Relaxed structures from a DFT study of Cl on O's site in TiO2 (P42/mnm)

They can include metastable forms and reference structures, such as a clean host or a free molecule. Learned potentials proposed many of the starting structures, and made any amorphous part.

A periodic cell (ClO51Ti26, charge +1), relaxed in r2SCAN:
78
Lattice="9.1927 0 -2.9531 0 4.5963 -8.8593 4.5963 9.1927 0" pbc="T T T"
O 8.234 5.417 -10.334
Ti 6.885 6.917 -10.339
O 10.141 8.305 -10.322
O 8.286 10.07 -10.334
Ti 11.385 11.403 -10.252
O 10.085 12.862 -10.325
Ti 9.303 4.644 -8.874
Ti 4.625 4.674 -8.854
Cl 1.475 5.802 -8.87
O 6.019 5.99 -8.856
O 10.638 6.009 -8.886
O 3.237 7.816 -8.86
O 7.811 7.764 -8.872
O 6.022 10.588 -8.865
O 12.363 12.342 -8.872
O 7.78 12.431 -8.869
Ti 9.124 9.185 -8.833
Ti 4.662 9.25 -8.845
O 10.576 10.551 -8.803
O 5.506 3.698 -7.383
O 8.301 5.47 -7.395
O 3.789 5.566 -7.353
Ti 6.896 6.881 -7.364
O 5.511 8.283 -7.378
O 10.083 8.268 -7.381
O 3.686 10.045 -7.364
O 8.288 10.083 -7.382
O 12.924 10.1 -7.366
Ti 11.533 11.533 -7.395
Ti 6.913 11.567 -7.409
O 5.42 12.803 -7.381
Ti 11.5 6.893 -7.308
Ti 2.44 7.144 -7.252
O 3.199 3.215 -5.931
O 7.815 3.164 -5.889
Ti 9.143 4.541 -5.947
Ti 4.584 4.587 -5.925
O 10.574 5.949 -5.927
O 6.032 5.995 -5.893
O 7.815 7.779 -5.914
Ti 9.249 9.202 -5.91
Ti 4.663 9.252 -5.882
O 6.024 10.58 -5.931
O 10.588 10.581 -5.9
O 3.26 7.834 -5.784
Ti 2.301 2.218 -4.461
O 0.893 3.67 -4.451
Ti 6.934 6.912 -4.468
Ti 6.831 2.286 -4.425
O 5.54 3.707 -4.433
O 10.145 3.707 -4.447
O 3.723 5.509 -4.435
O 8.299 5.467 -4.431
Ti 11.385 6.787 -4.442
O 5.536 8.301 -4.408
O 10.095 8.257 -4.432
O 12.839 10.018 -4.429
O 8.297 10.073 -4.439
O 3.262 3.235 -3.094
O 6.012 1.378 -2.962
Ti 9.15 4.58 -2.953
Ti 4.673 4.691 -2.977
O 6.029 5.995 -2.96
O 1.446 1.422 -2.94
O 7.826 3.148 -2.95
O 10.544 5.942 -2.941
O 12.299 7.628 -2.941
O 3.175 7.758 -2.928
O 7.806 7.803 -2.94
Ti 13.443 8.996 -2.949
Ti 4.629 9.197 -2.939
Ti 9.196 9.181 -2.932
Ti 2.464 2.552 -1.618
O 3.789 0.964 -1.507
O 5.506 3.685 -1.488
O 3.685 5.45 -1.486
Ti 6.888 6.953 -1.493
O 5.418 8.202 -1.486

A periodic cell (ClO127Ti64, charge +1), relaxed in r2SCAN:
192
Lattice="-9.1927 -9.1927 0 9.1927 -9.1927 0 0 -9.1927 11.8124" pbc="T T T"
O -1.373 -15.212 0.003
O 3.204 -15.168 0
Ti -0.022 -13.769 0
O -3.204 -12.385 0.002
O 1.39 -12.391 0.002
O -1.403 -10.589 0.002
O 3.199 -10.61 0.001
O -6.043 -10.538 0.002
Ti 8.851 -9.381 0.009
Ti -0.006 -9.193 0.002
Ti 4.574 -9.203 0.004
Ti -4.6 -9.128 0.005
Cl -7.744 -7.965 0.001
O -3.186 -7.794 0.002
O 1.39 -7.798 0.002
O 5.979 -7.797 0.002
O -1.413 -5.99 0
O 3.191 -5.993 0.004
Ti -4.565 -4.573 0.005
Ti -0.013 -4.592 0.003
Ti 4.559 -4.561 0.003
O 1.392 -3.207 0.002
O -1.514 -1.532 0.002
O -0.971 -17.546 1.48
Ti -2.329 -16.062 1.477
O -3.702 -14.68 1.469
O 0.952 -14.657 1.494
O -5.507 -12.874 1.477
O -0.905 -12.898 1.473
O 3.681 -12.915 1.5
Ti -6.928 -11.457 1.466
Ti -2.315 -11.467 1.47
Ti 2.288 -11.497 1.483
O -8.397 -10.167 1.486
O -3.713 -10.089 1.469
O 0.896 -10.097 1.478
O 5.483 -10.114 1.481
O -0.902 -8.293 1.479
O 3.687 -8.301 1.476
O -5.428 -8.21 1.51
Ti -2.292 -6.89 1.491
Ti 2.282 -6.898 1.469
O -3.715 -5.508 1.499
O 0.889 -5.497 1.475
O -0.928 -3.709 1.483
Ti 2.445 -15.842 1.633
Ti 6.83 -11.534 1.562
Ti 0.069 -18.341 2.948
O 1.424 -16.956 2.939
O -1.39 -15.2 2.939
Ti -4.605 -13.779 2.946
O -3.205 -12.389 2.941
O -6.021 -10.564 2.938
O -1.406 -10.592 2.949
Ti -4.61 -9.178 2.947
O 1.392 -7.795 2.944
O 3.196 -5.991 2.937
O -3.213 -16.984 2.952
Ti -0.026 -13.774 2.978
Ti 4.633 -13.745 2.99
O -7.797 -12.397 2.959
O 1.392 -12.39 2.967
O 5.984 -12.4 3.003
O 3.194 -10.599 2.956
O 7.763 -10.611 2.955
Ti -0.004 -9.197 2.956
Ti 4.584 -9.19 2.963
O -3.186 -7.797 2.971
O -1.402 -5.993 2.96
Ti 0.002 -4.586 2.951
O 3.237 -15.145 3.102
O 0.893 -19.277 4.425
O -0.899 -17.49 4.426
O 3.684 -17.487 4.443
Ti -2.301 -16.099 4.43
O -3.696 -14.685 4.414
O 0.889 -14.698 4.439
O -5.497 -12.879 4.417
O -0.907 -12.891 4.431
O 8.288 -12.887 4.435
Ti -6.897 -11.494 4.422
Ti -2.336 -11.497 4.41
Ti 2.292 -11.49 4.439
O -3.701 -10.093 4.431
O 0.893 -10.095 4.433
O 5.494 -10.096 4.434
O -0.902 -8.296 4.433
O 3.689 -8.297 4.428
Ti -2.3 -6.897 4.437
Ti 2.31 -6.877 4.392
O 0.894 -5.5 4.426
Ti 2.262 -16.12 4.532
O 5.508 -14.678 4.456
O 3.705 -12.875 4.456
Ti 6.943 -11.45 4.473
O -1.396 -19.781 5.931
O 3.19 -19.778 5.9
Ti -0.017 -18.389 5.915
O -3.202 -16.989 5.899
O 1.387 -16.997 5.946
O 5.991 -16.987 5.917
O -6.004 -15.192 5.882
O -1.398 -15.192 5.898
O 3.191 -15.19 5.934
O 7.795 -15.191 5.919
Ti -4.596 -13.796 5.891
Ti -0.004 -13.797 5.92
Ti 4.609 -13.784 5.927
O -7.8 -12.389 5.898
O -3.199 -12.386 5.896
O 1.393 -12.39 5.916
O 5.995 -12.388 5.921
O -1.398 -10.588 5.887
O 3.19 -10.589 5.916
Ti -4.6 -9.198 5.907
Ti -0.017 -9.199 5.904
Ti 4.597 -9.205 5.909
O 1.384 -7.804 5.867
Ti 0.003 -4.606 5.901
Ti -6.934 -16.159 7.305
Ti -2.26 -11.45 7.343
O -0.906 -22.084 7.386
Ti -2.327 -20.695 7.41
Ti 2.289 -20.681 7.373
O -3.699 -19.289 7.385
O 0.893 -19.287 7.385
O -5.51 -17.492 7.372
O -0.902 -17.488 7.383
O 3.69 -17.488 7.392
Ti -2.303 -16.088 7.38
Ti 2.307 -16.08 7.433
Ti 6.893 -16.092 7.386
O -8.303 -14.698 7.376
O -3.686 -14.68 7.359
O 0.895 -14.694 7.39
O 5.496 -14.685 7.404
O -5.49 -12.876 7.359
O -0.906 -12.888 7.383
O 3.695 -12.881 7.398
Ti 2.293 -11.492 7.389
O -3.7 -10.095 7.383
O 0.891 -10.087 7.391
O -0.902 -8.298 7.389
O -5.958 -15.149 8.708
Ti -0.019 -22.985 8.834
O 1.391 -21.581 8.849
O -3.187 -16.994 8.843
Ti -4.567 -13.745 8.826
O -3.211 -12.401 8.813
O -3.204 -21.583 8.875
O -1.406 -19.787 8.868
O 3.194 -19.792 8.861
Ti -4.6 -18.383 8.876
Ti -0.008 -18.39 8.864
Ti 4.583 -18.391 8.859
O -7.77 -16.957 8.874
O 1.393 -16.988 8.873
O 5.98 -16.984 8.865
O -1.403 -15.187 8.856
O 3.195 -15.185 8.879
O 7.802 -15.2 8.878
Ti 0 -13.786 8.866
Ti 4.581 -13.777 8.873
O 1.395 -12.398 8.857
O -1.429 -10.607 8.862
O 3.172 -10.567 8.877
Ti 0.026 -9.178 8.873
Ti -6.743 -15.853 10.177
O 0.953 -23.85 10.325
O -0.904 -22.091 10.345
O 3.677 -22.11 10.315
Ti -2.309 -20.671 10.348
Ti 2.282 -20.695 10.331
O -3.713 -19.283 10.348
O 0.895 -19.289 10.339
O 5.484 -19.307 10.337
O -0.903 -17.487 10.339
O 3.688 -17.493 10.342
O 8.222 -17.547 10.341
O -5.428 -17.406 10.305
Ti -2.3 -16.081 10.328
Ti 6.847 -16.073 10.339
O -3.719 -14.703 10.314
O 0.89 -14.691 10.342
O 5.489 -14.681 10.348
O -0.928 -12.901 10.332
O 3.685 -12.875 10.34
Ti -2.375 -11.554 10.273
Ti 2.255 -11.457 10.341
O 0.796 -10.168 10.332
Ti 2.287 -16.089 10.357
O 5.948 -21.617 11.811

A periodic cell (ClO51Ti26, charge +1), relaxed in HSE06:
78
Lattice="9.1927 0 -2.9531 0 4.5963 -8.8593 4.5963 9.1927 0" pbc="T T T"
O 8.246 5.41 -10.336
Ti 6.88 6.928 -10.346
O 10.141 8.309 -10.319
O 8.296 10.059 -10.334
O 10.078 12.862 -10.325
Ti 11.385 11.403 -10.238
Ti 4.637 4.69 -8.854
Ti 9.339 4.676 -8.876
Cl 1.484 5.797 -8.872
O 6.02 5.997 -8.856
O 10.641 6.018 -8.884
O 3.221 7.808 -8.86
O 7.807 7.76 -8.874
O 6.017 10.587 -8.865
O 12.343 12.322 -8.867
O 7.77 12.416 -8.867
Ti 4.661 9.25 -8.845
Ti 9.107 9.178 -8.822
O 10.579 10.553 -8.816
O 5.504 3.697 -7.384
O 3.797 5.546 -7.355
O 8.311 5.468 -7.395
Ti 6.891 6.886 -7.358
O 5.508 8.29 -7.38
O 10.082 8.275 -7.376
O 3.703 10.041 -7.367
O 8.299 10.07 -7.382
O 12.933 10.085 -7.361
Ti 11.538 11.536 -7.403
Ti 6.904 11.577 -7.421
O 5.423 12.811 -7.372
Ti 11.518 6.901 -7.285
Ti 2.423 7.173 -7.243
Ti 9.134 4.526 -5.964
O 3.193 3.204 -5.942
O 7.81 3.162 -5.898
Ti 4.572 4.58 -5.938
O 6.039 6.001 -5.896
O 10.589 5.958 -5.924
O 7.801 7.773 -5.909
Ti 9.267 9.201 -5.91
Ti 4.667 9.261 -5.878
O 6.028 10.58 -5.92
O 10.593 10.58 -5.895
O 3.252 7.829 -5.795
Ti 2.31 2.2 -4.465
O 0.888 3.686 -4.457
O 10.142 3.714 -4.453
Ti 6.927 6.917 -4.477
Ti 6.814 2.285 -4.42
O 5.532 3.701 -4.435
O 3.736 5.498 -4.434
O 8.306 5.461 -4.431
Ti 11.367 6.776 -4.435
O 5.524 8.304 -4.406
O 10.086 8.254 -4.433
O 12.85 10.005 -4.425
O 8.307 10.069 -4.438
O 3.252 3.228 -3.082
O 1.457 1.437 -2.953
O 6.019 1.38 -2.965
O 7.819 3.145 -2.952
Ti 9.13 4.596 -2.953
Ti 4.689 4.702 -2.979
O 6.033 5.99 -2.959
O 10.55 5.936 -2.946
O 12.295 7.641 -2.946
O 3.175 7.751 -2.933
O 7.796 7.791 -2.936
Ti 13.431 8.992 -2.937
Ti 4.642 9.21 -2.928
Ti 9.183 9.17 -2.919
Ti 2.45 2.579 -1.627
O 3.8 0.947 -1.509
O 5.508 3.686 -1.485
O 3.7 5.446 -1.489
Ti 6.872 6.967 -1.487
O 5.421 8.206 -1.491

A periodic cell (ClO51Ti26, net moment 1 μB), relaxed in HSE06:
78
Lattice="9.1927 0 -2.9531 0 4.5963 -8.8593 4.5963 9.1927 0" pbc="T T T"
O 8.25 5.418 -10.33
Ti 6.937 6.88 -10.344
O 10.151 8.316 -10.307
O 8.298 10.058 -10.336
O 10.07 12.874 -10.331
Ti 11.398 11.41 -10.239
Ti 9.309 4.678 -8.914
Cl 1.445 5.838 -8.858
O 6.02 5.999 -8.858
O 10.642 6.02 -8.881
O 3.228 7.812 -8.859
O 7.812 7.76 -8.874
O 6.039 10.575 -8.851
O 12.334 12.348 -8.883
O 7.786 12.413 -8.857
Ti 4.629 4.689 -8.839
Ti 4.674 9.248 -8.824
Ti 9.137 9.168 -8.827
O 10.563 10.572 -8.822
O 5.496 3.713 -7.388
O 8.31 5.465 -7.397
O 3.788 5.557 -7.355
Ti 6.871 6.901 -7.362
O 5.511 8.285 -7.395
O 10.087 8.279 -7.38
O 3.696 10.054 -7.381
O 8.304 10.069 -7.378
O 12.893 10.135 -7.432
Ti 11.532 11.532 -7.4
Ti 6.927 11.566 -7.407
O 5.434 12.807 -7.359
Ti 2.446 7.177 -7.242
Ti 9.129 4.532 -5.984
O 3.204 3.209 -5.939
O 7.805 3.163 -5.898
Ti 4.581 4.577 -5.914
O 6.046 5.995 -5.905
O 10.579 5.957 -5.927
O 7.819 7.765 -5.921
Ti 9.248 9.191 -5.903
O 6.038 10.587 -5.92
O 10.593 10.588 -5.902
O 3.253 7.833 -5.788
Ti 4.655 9.278 -5.826
O 0.889 3.68 -4.456
O 10.148 3.715 -4.452
Ti 6.903 6.941 -4.476
O 5.556 8.277 -4.482
Ti 2.285 2.214 -4.449
Ti 6.843 2.243 -4.421
O 5.531 3.719 -4.435
O 3.735 5.505 -4.434
O 8.31 5.452 -4.431
Ti 11.378 6.756 -4.432
O 10.085 8.26 -4.428
O 12.802 10.044 -4.356
O 8.31 10.069 -4.443
Ti 2.331 6.868 -4.343
O 3.261 3.24 -3.086
O 5.996 1.404 -2.952
Ti 9.133 4.596 -2.984
Ti 4.723 4.667 -2.95
O 6.035 6.004 -2.96
Ti 13.493 8.93 -3.033
O 1.475 1.452 -2.95
O 7.817 3.153 -2.943
O 10.543 5.94 -2.949
O 12.268 7.645 -2.941
O 3.165 7.744 -2.933
O 7.791 7.799 -2.937
Ti 4.604 9.177 -2.927
Ti 9.184 9.177 -2.918
Ti 2.466 2.571 -1.634
O 3.782 0.953 -1.502
O 5.509 3.7 -1.488
O 3.698 5.458 -1.486
Ti 6.908 6.936 -1.479
O 5.447 8.165 -1.402

A periodic cell (ClO51Ti26, charge +1), relaxed in DD-RSH-CAM:
78
Lattice="9.1927 0 -2.9531 0 4.5963 -8.8593 4.5963 9.1927 0" pbc="T T T"
O 8.247 5.404 -10.342
Ti 6.881 6.918 -10.344
O 10.138 8.313 -10.318
O 8.302 10.055 -10.335
O 10.075 12.866 -10.323
Ti 11.388 11.404 -10.246
Ti 4.638 4.678 -8.854
Ti 9.315 4.662 -8.879
Cl 1.466 5.799 -8.87
O 6.022 6.002 -8.857
O 10.644 6.022 -8.879
O 3.22 7.812 -8.859
O 7.805 7.757 -8.874
O 6.017 10.594 -8.865
O 12.338 12.319 -8.863
O 7.768 12.413 -8.866
Ti 4.657 9.246 -8.848
Ti 9.121 9.174 -8.828
O 10.581 10.559 -8.817
O 5.501 3.704 -7.384
O 3.797 5.543 -7.355
O 8.314 5.466 -7.395
Ti 6.895 6.888 -7.365
O 5.506 8.297 -7.38
O 10.08 8.279 -7.374
O 3.705 10.044 -7.365
O 8.303 10.067 -7.384
O 12.936 10.084 -7.361
Ti 11.528 11.525 -7.394
Ti 6.907 11.562 -7.42
O 5.42 12.814 -7.37
Ti 11.507 6.893 -7.298
Ti 2.433 7.158 -7.242
Ti 9.136 4.534 -5.95
O 3.192 3.202 -5.944
O 7.805 3.16 -5.897
Ti 4.584 4.587 -5.933
O 6.043 6.008 -5.898
O 10.587 5.963 -5.923
O 7.798 7.771 -5.909
Ti 9.252 9.201 -5.909
Ti 4.667 9.26 -5.881
O 6.031 10.585 -5.919
O 10.595 10.587 -5.892
O 3.248 7.83 -5.797
Ti 2.31 2.218 -4.472
O 0.886 3.693 -4.458
O 10.139 3.717 -4.456
Ti 6.929 6.914 -4.469
Ti 6.829 2.287 -4.421
O 5.527 3.708 -4.434
O 3.74 5.497 -4.432
O 8.308 5.46 -4.431
Ti 11.379 6.785 -4.442
O 5.521 8.311 -4.407
O 10.08 8.26 -4.432
O 12.85 9.998 -4.422
O 8.31 10.07 -4.437
O 3.25 3.229 -3.076
O 1.462 1.443 -2.956
O 6.019 1.39 -2.963
O 7.815 3.147 -2.951
Ti 9.147 4.591 -2.953
Ti 4.688 4.696 -2.976
O 6.037 5.998 -2.96
O 10.552 5.942 -2.947
O 12.283 7.642 -2.944
O 3.166 7.746 -2.933
O 7.791 7.791 -2.935
Ti 13.442 8.971 -2.943
Ti 4.634 9.201 -2.932
Ti 9.188 9.176 -2.926
Ti 2.454 2.564 -1.625
O 3.799 0.943 -1.508
O 5.506 3.694 -1.484
O 3.703 5.45 -1.488
Ti 6.881 6.953 -1.484
O 5.42 8.211 -1.493

A periodic cell (ClO51Ti26, net moment 1 μB), relaxed in DD-RSH-CAM:
78
Lattice="9.1927 0 -2.9531 0 4.5963 -8.8593 4.5963 9.1927 0" pbc="T T T"
O 8.25 5.415 -10.321
Ti 6.922 6.884 -10.344
O 10.149 8.319 -10.306
O 8.302 10.053 -10.336
O 10.063 12.873 -10.329
Ti 11.395 11.412 -10.247
Ti 9.305 4.672 -8.897
Cl 1.441 5.841 -8.864
O 6.02 6.002 -8.859
O 10.643 6.023 -8.878
O 3.224 7.813 -8.857
O 7.809 7.759 -8.875
O 12.321 12.338 -8.88
O 7.782 12.408 -8.856
Ti 4.631 4.68 -8.84
Ti 4.665 9.245 -8.839
Ti 9.14 9.169 -8.833
O 6.04 10.578 -8.847
O 10.564 10.573 -8.824
O 12.904 10.135 -7.461
O 5.498 3.716 -7.386
O 8.312 5.461 -7.395
O 3.792 5.55 -7.354
Ti 6.88 6.9 -7.369
O 5.511 8.289 -7.404
O 10.087 8.284 -7.378
O 3.699 10.052 -7.389
O 8.311 10.07 -7.378
Ti 11.536 11.512 -7.396
Ti 6.927 11.555 -7.407
O 5.433 12.811 -7.349
Ti 2.445 7.163 -7.244
Ti 9.131 4.533 -5.966
O 3.208 3.208 -5.941
O 7.81 3.15 -5.897
Ti 4.597 4.58 -5.916
O 6.051 6.001 -5.909
O 10.58 5.958 -5.925
O 7.817 7.763 -5.924
Ti 9.247 9.188 -5.905
Ti 4.659 9.275 -5.856
O 6.043 10.593 -5.92
O 10.605 10.582 -5.896
O 3.248 7.83 -5.794
Ti 2.3 2.233 -4.463
O 0.888 3.686 -4.454
O 10.145 3.717 -4.458
Ti 6.899 6.946 -4.474
O 5.559 8.287 -4.511
Ti 6.866 2.235 -4.415
O 5.529 3.719 -4.433
O 8.312 5.448 -4.432
O 3.741 5.507 -4.435
Ti 11.385 6.766 -4.441
O 10.078 8.262 -4.427
O 8.312 10.07 -4.444
Ti 2.325 6.868 -4.346
O 12.797 10.019 -4.325
O 3.262 3.243 -3.077
O 1.49 1.468 -2.957
Ti 9.138 4.603 -2.973
Ti 4.721 4.67 -2.965
O 10.543 5.943 -2.951
O 6.032 6.017 -2.962
Ti 13.484 8.924 -2.983
O 5.995 1.408 -2.949
O 7.813 3.152 -2.942
O 12.261 7.642 -2.939
O 3.155 7.734 -2.929
O 7.776 7.807 -2.934
Ti 4.615 9.189 -2.935
Ti 9.182 9.179 -2.923
Ti 2.464 2.563 -1.633
O 3.785 0.948 -1.502
O 5.51 3.706 -1.492
O 3.701 5.458 -1.489
Ti 6.884 6.949 -1.473
O 5.429 8.164 -1.374
